Relaxed structures: BaTiO3

A uniaxial stress strained BaTiO3 along [001]. Positive strain is tensile. The atoms and the rest of the lattice relaxed, so that the only stress is the imposed one.

BaTiO3 (P4mm), -1% uniaxial strain along [001], relaxed in PBE (VASP):
{"group": "P4mm", "cell": {"a": 4.005, "c": 4.185}, "sites": [["Ba", "1b", 0.5, 0.5, 0.588], ["O", "1a", 0, 0, 0.5417], ["O", "2c", 0, 0.5, 0.0618], ["Ti", "1a", 0, 0, 0.1067]]}

BaTiO3 (P4mm), -2% uniaxial strain along [001], relaxed in PBE (VASP):
{"group": "P4mm", "cell": {"a": 4.014, "c": 4.143}, "sites": [["Ba", "1b", 0.5, 0.5, 0.5857], ["O", "1a", 0, 0, 0.545], ["O", "2c", 0, 0.5, 0.0626], ["Ti", "1a", 0, 0, 0.1041]]}

BaTiO3 (P4mm), -3% uniaxial strain along [001], other dimensions held, relaxed in PBE (VASP):
{"group": "P4mm", "cell": {"a": 3.996, "c": 4.101}, "sites": [["Ba", "1b", 0.5, 0.5, 0.5832], ["O", "1a", 0, 0, 0.5491], ["O", "2c", 0, 0.5, 0.0634], ["Ti", "1a", 0, 0, 0.1009]]}
